Relaxed structures: ZrGa3

Films of ZrGa3 with (100) faces were cut to different thicknesses. Each has the bulk's composition, and bare surfaces. The in-plane lattice was held at the bulk's, and all atoms relaxed.

ZrGa3 (I4/mmm), relaxed in PBE:
{"group": "I4/mmm", "cell": {"a": 3.99, "c": 17.574}, "sites": [["Ga", "4c", 0, 0.5, 0], ["Ga", "4d", 0, 0.5, 0.25], ["Ga", "4e", 0, 0, 0.3761], ["Zr", "4e", 0, 0, 0.1182]]}

The (100) surface of ZrGa3 (I4/mmm), 4.0 Å film, relaxed in PBE:
16
Lattice="17.5743 0 0 0 3.99 0 0 0 14.995" pbc="T T F"
Ga 0 0 6.055
Ga 8.787 0 6.244
Ga 1.586 1.995 6.274
Ga 15.989 1.995 6.274
Zr 6.887 1.995 6.803
Zr 10.687 1.995 6.803
Ga 4.907 0 7.008
Ga 12.667 0 7.008
Ga 3.88 1.995 7.987
Ga 13.694 1.995 7.987
Zr 1.9 0 8.192
Zr 15.674 0 8.192
Ga 7.202 0 8.721
Ga 10.373 0 8.721
Ga 0 1.995 8.751
Ga 8.787 1.995 8.94

The (100) surface of ZrGa3 (I4/mmm), 6.0 Å film, relaxed in PBE:
24
Lattice="17.5743 0 0 0 3.99 0 0 0 16.99" pbc="T T F"
Ga 8.787 0 6.242
Ga 4.661 0 6.384
Ga 12.914 0 6.384
Ga 2.902 1.995 6.495
Zr 6.764 1.995 6.541
Zr 10.81 1.995 6.541
Ga 14.673 1.995 6.495
Ga 0 0 6.655
Zr 2.197 0 8.495
Ga 6.801 0 8.495
Ga 10.773 0 8.495
Zr 15.377 0 8.495
Ga 0 1.995 8.495
Ga 4.655 1.995 8.495
Ga 8.787 1.995 8.495
Ga 12.919 1.995 8.495
Ga 0 0 10.335
Zr 6.764 1.995 10.449
Zr 10.81 1.995 10.449
Ga 2.902 1.995 10.495
Ga 14.673 1.995 10.495
Ga 4.661 0 10.606
Ga 12.914 0 10.606
Ga 8.787 0 10.748

The (100) surface of ZrGa3 (I4/mmm), 8.0 Å film, relaxed in PBE:
32
Lattice="17.5743 0 0 0 3.99 0 0 0 18.985" pbc="T T F"
Ga 0 0 6.358
Ga 4.775 0 6.394
Ga 8.787 0 6.439
Ga 12.8 0 6.394
Ga 3.139 1.995 6.355
Ga 14.435 1.995 6.355
Zr 6.789 1.995 6.72
Zr 10.785 1.995 6.72
Ga 0 1.995 8.214
Zr 2.131 0 8.277
Zr 15.444 0 8.277
Ga 4.55 1.995 8.613
Ga 13.024 1.995 8.613
Ga 6.773 0 8.686
Ga 10.801 0 8.686
Ga 8.787 1.995 8.692
Ga 0 0 10.293
Ga 2.014 1.995 10.299
Ga 15.56 1.995 10.299
Ga 4.237 0 10.372
Ga 13.337 0 10.372
Zr 6.656 1.995 10.708
Zr 10.918 1.995 10.708
Ga 8.787 0 10.771
Zr 1.998 0 12.265
Zr 15.576 0 12.265
Ga 0 1.995 12.546
Ga 5.648 0 12.63
Ga 11.926 0 12.63
Ga 4.012 1.995 12.591
Ga 8.787 1.995 12.627
Ga 13.562 1.995 12.591

The (100) surface of ZrGa3 (I4/mmm), 10.0 Å film, relaxed in PBE:
40
Lattice="17.5743 0 0 0 3.99 0 0 0 20.98" pbc="T T F"
Ga 8.787 0 6.25
Ga 4.65 0 6.397
Ga 12.925 0 6.397
Ga 2.968 1.995 6.44
Ga 14.606 1.995 6.44
Ga 0 0 6.537
Zr 6.717 1.995 6.551
Zr 10.857 1.995 6.551
Zr 2.129 0 8.448
Zr 15.445 0 8.448
Ga 8.787 1.995 8.428
Ga 6.698 0 8.476
Ga 10.876 0 8.476
Ga 0 1.995 8.457
Ga 4.492 1.995 8.608
Ga 13.083 1.995 8.608
Ga 0 0 10.49
Ga 4.37 0 10.49
Ga 8.787 0 10.49
Ga 13.204 0 10.49
Ga 2.028 1.995 10.49
Zr 6.765 1.995 10.49
Zr 10.809 1.995 10.49
Ga 15.547 1.995 10.49
Ga 4.492 1.995 12.372
Ga 13.083 1.995 12.372
Zr 2.129 0 12.532
Ga 6.698 0 12.504
Ga 10.876 0 12.504
Zr 15.445 0 12.532
Ga 0 1.995 12.523
Ga 8.787 1.995 12.552
Ga 0 0 14.443
Zr 6.717 1.995 14.429
Zr 10.857 1.995 14.429
Ga 2.968 1.995 14.54
Ga 14.606 1.995 14.54
Ga 4.65 0 14.583
Ga 12.925 0 14.583
Ga 8.787 0 14.73
